Crystal record: Pt6SeS5Te6 (P31m)

This crystal was derived from PtSTe (P-3m1; itself made from PtTe2 by substitution) by replacing 16.7% of the S by Se in an ordered pattern.

Method
Our DFT code relaxed the cell in r2SCAN+D3(BJ), with our DFT code's soft PAW datasets, plane waves to 500 eV, Gaussian smearing of 0.1 eV. A copy was also relaxed with PBE+D3(BJ) (our DFT code).

Computing times, on virtual CPUs of a shared Intel Xeon (Granite Rapids) server
Method | k-points | One run
r2SCAN+D3(BJ) (our DFT code) | 5×5×3 | 5.9 min on 1 CPU
r2SCAN+D3(BJ) (VASP) | 5×5×3 | not given
PBE+D3(BJ) (our DFT code) | 5×5×3 | 4.1 min on 1 CPU
r2SCAN (our DFT code) | 5×5×3 | 99 s on 1 CPU
One run is the wall time to compute the 18-atom cell from scratch, at fixed geometry with those k-points, plus any analysis of its bands, orbitals and charges, which differs between methods.

The density of states is a broadened average over interpolated bands, and can be 20% or more from the value at the Fermi level itself. The formation energy's elemental references include the S8 molecule.

Properties
Property | Method and value
Formation energy (eV/atom) | r2SCAN+D3(BJ) gives −0.391, PBE+D3(BJ) gives −0.367
Volume per atom (Å³) | r2SCAN+D3(BJ) gives 21.16, PBE+D3(BJ) gives 20.45
Density of states within 0.4 eV of E_F (states/eV per atom) | r2SCAN+D3(BJ) gives 0.36, PBE+D3(BJ) gives 0.39

It has no band gap in r2SCAN+D3(BJ), and the states at the Fermi level are mainly Te p and Pt d.

Structure
The crystal is trigonal, P31m (No. 157), with a = 6.635 Å, c = 9.990 Å. Its sites are Se 1a (0, 0, 0.119); S 2b (1/3, 2/3, 0.106), 3c (0, 0.3277, 0.886); Te 3c (0, 0.3335, 0.356), 1a (0, 0, 0.650), 2b (1/3, 2/3, 0.649); Pt 3c (0, 0.6628, 0.996), 3c (0, 0.6675, 0.503).